Relaxed structures: As2S3

A uniaxial stress strained As2S3 along [001]. Positive strain is tensile. The atoms and the rest of the lattice relaxed, so that the only stress is the imposed one.

As2S3 (P21/c), -1.2% uniaxial strain along [001], relaxed in r2SCAN+D3(BJ) (VASP):
{"group": "P2_1/c", "cell": {"a": 4.306, "b": 9.638, "c": 12.026, "beta": 109.82}, "sites": [["As", "4e", 0.0983, 0.6925, 0.2331], ["As", "4e", 0.3777, 0.6778, 0.5122], ["S", "4e", 0.0543, 0.207, 0.6214], ["S", "4e", 0.1692, 0.6022, 0.6523], ["S", "4e", 0.385, 0.1237, 0.4016]]}

As2S3 (P21/c), -1.2% uniaxial strain along [001], relaxed in rev-vdW-DF2 (VASP):
{"group": "P2_1/c", "cell": {"a": 4.123, "b": 9.524, "c": 12.157, "beta": 108.76}, "sites": [["As", "4e", 0.1106, 0.691, 0.2365], ["As", "4e", 0.3856, 0.6759, 0.5117], ["S", "4e", 0.0709, 0.2041, 0.6199], ["S", "4e", 0.1626, 0.5954, 0.6541], ["S", "4e", 0.3924, 0.1182, 0.4003]]}

As2S3 (P21/c), -2.4% uniaxial strain along [001], relaxed in r2SCAN+D3(BJ) (VASP):
{"group": "P2_1/c", "cell": {"a": 4.339, "b": 9.675, "c": 11.881, "beta": 109.61}, "sites": [["As", "4e", 0.0986, 0.6923, 0.2316], ["As", "4e", 0.3801, 0.6761, 0.5115], ["S", "4e", 0.0509, 0.209, 0.6206], ["S", "4e", 0.1732, 0.6019, 0.6534], ["S", "4e", 0.3827, 0.1257, 0.4031]]}

As2S3 (P21/c), -2.4% uniaxial strain along [001], relaxed in rev-vdW-DF2 (VASP):
{"group": "P2_1/c", "cell": {"a": 4.149, "b": 9.554, "c": 12.01, "beta": 108.55}, "sites": [["As", "4e", 0.1097, 0.6912, 0.2354], ["As", "4e", 0.3863, 0.6748, 0.5109], ["S", "4e", 0.0691, 0.2049, 0.619], ["S", "4e", 0.1644, 0.5949, 0.6547], ["S", "4e", 0.3909, 0.1198, 0.4014]]}

As2S3 (P21/c), -3.6% uniaxial strain along [001], relaxed in r2SCAN+D3(BJ) (VASP):
{"group": "P2_1/c", "cell": {"a": 4.386, "b": 9.722, "c": 11.736, "beta": 109.52}, "sites": [["As", "4e", 0.1036, 0.6912, 0.2294], ["As", "4e", 0.3876, 0.6742, 0.511], ["S", "4e", 0.0425, 0.2123, 0.6203], ["S", "4e", 0.1838, 0.6023, 0.655], ["S", "4e", 0.3754, 0.1277, 0.4056]]}

As2S3 (P21/c), -3.6% uniaxial strain along [001], relaxed in rev-vdW-DF2 (VASP):
{"group": "P2_1/c", "cell": {"a": 4.184, "b": 9.595, "c": 11.862, "beta": 108.41}, "sites": [["As", "4e", 0.1159, 0.6904, 0.234], ["As", "4e", 0.3938, 0.6731, 0.5105], ["S", "4e", 0.0606, 0.2074, 0.6184], ["S", "4e", 0.1749, 0.5952, 0.6562], ["S", "4e", 0.3824, 0.1215, 0.4033]]}

As2S3 (P21/c), -3.6% uniaxial strain along [001], other dimensions held, relaxed in r2SCAN+D3(BJ) (VASP):
{"group": "P2_1/c", "cell": {"a": 4.265, "b": 9.609, "c": 11.734, "beta": 109.49}, "sites": [["As", "4e", 0.1114, 0.6918, 0.2323], ["As", "4e", 0.3899, 0.6745, 0.511], ["S", "4e", 0.0498, 0.2091, 0.6204], ["S", "4e", 0.1838, 0.5993, 0.6552], ["S", "4e", 0.375, 0.1247, 0.4045]]}

As2S3 (P21/c), -3.6% uniaxial strain along [001], other dimensions held, relaxed in rev-vdW-DF2 (VASP):
{"group": "P2_1/c", "cell": {"a": 4.088, "b": 9.498, "c": 11.862, "beta": 108.4}, "sites": [["As", "4e", 0.1214, 0.6909, 0.2358], ["As", "4e", 0.395, 0.6733, 0.5101], ["S", "4e", 0.0676, 0.2042, 0.6188], ["S", "4e", 0.1719, 0.5926, 0.6558], ["S", "4e", 0.3845, 0.1192, 0.4024]]}
